Relaxed structures: LaAl2Ge2

In LaAl2Ge2, every Al atom was replaced by Mg, Si or Cd. Each began in the structure of LaAl2Ge2, and the atoms and the lattice relaxed within its symmetry.

LaMg2Ge2 (P-3m1), relaxed in r2SCAN:
{"group": "P-3m1", "cell": {"a": 4.477, "c": 7.244}, "sites": [["Ge", "2d", "1/3", "2/3", 0.2455], ["La", "1a", 0, 0, 0], ["Mg", "2d", "1/3", "2/3", 0.6313]]}

LaSi2Ge2 (P-3m1), relaxed in r2SCAN:
{"group": "P-3m1", "cell": {"a": 4.389, "c": 6.509}, "sites": [["Ge", "2d", "1/3", "2/3", 0.3344], ["La", "1a", 0, 0, 0], ["Si", "2d", "1/3", "2/3", 0.7088]]}

LaCd2Ge2 (P-3m1), relaxed in r2SCAN:
{"group": "P-3m1", "cell": {"a": 4.485, "c": 7.188}, "sites": [["Cd", "2d", "1/3", "2/3", 0.6368], ["Ge", "2d", "1/3", "2/3", 0.243], ["La", "1a", 0, 0, 0]]}

LaSi2Ge2 (P-3m1), held on the lattice of LaAl2Ge2, relaxed in PBEsol:
{"group": "P-3m1", "cell": {"a": 4.28, "c": 6.935}, "sites": [["Ge", "2d", "1/3", "2/3", 0.3474], ["La", "1a", 0, 0, 0], ["Si", "2d", "1/3", "2/3", 0.7124]]}

LaSi2Ge2 (P-3m1), held on the lattice of LaAl2Ge2, relaxed in r2SCAN:
{"group": "P-3m1", "cell": {"a": 4.289, "c": 7.058}, "sites": [["Ge", "2d", "1/3", "2/3", 0.3495], ["La", "1a", 0, 0, 0], ["Si", "2d", "1/3", "2/3", 0.7083]]}
